Crystal record: Ti3GeAs4O2 (P1)

This crystal was modelled from Si2N2O (Cmc21) by replacing Si by Ge, then replacing N by As, then replacing 75% of the Ge by Ti in an ordered pattern.

Method
Structure relaxed by PBE in the program VASP.

Computing times, on virtual CPUs of a shared server
Method | k-points | One run
PBE (VASP) | 4×4×4 | 7 min on 1 CPU
One run is the wall time to compute the 10-atom cell from scratch, at fixed geometry with those k-points, plus any analysis of its bands, orbitals and charges, which differs between methods.

The cell's proportions changed by 45% as it relaxed.

Structure
{"space_group": "P1 (No. 1)", "abc_angstrom": [5.12, 6.979, 7.214], "angles": [114.3, 92.06, 91.52], "sites": [["As", "1a", 0.2876, 0.9867, 0.65], ["As", "1a", 0.7751, 0.9831, 0.3393], ["As", "1a", 0.8049, 0.3191, 0.9872], ["As", "1a", 0.3339, 0.6896, 0.0174], ["O", "1a", 0.8093, 0.7551, 0.7774], ["O", "1a", 0.3002, 0.2527, 0.2182], ["Ti", "1a", 0.7906, 0.9697, 0.6998], ["Ge", "1a", 0.2663, 0.0458, 0.3144], ["Ti", "1a", 0.3053, 0.3164, 0.0034], ["Ti", "1a", 0.8413, 0.6819, 0.993]]}

Ti has 4 As at 2.46 to 2.64 and 1 O at 1.78 to 1.83 Å; Ge has 4 As at 2.57 to 2.66 and 1 O at 1.85 Å.

Stability
At 0 K, PBE finds no imaginary vibration at the zone centre. The machine-learned potential MACE-MPA-0 relaxes the crystal into a higher symmetry, or very nearly so.

Properties
Method | Formation energy (eV/atom) | Volume per atom (Å³)
PBE | −0.918 | 23.45

It has no band gap in PBE.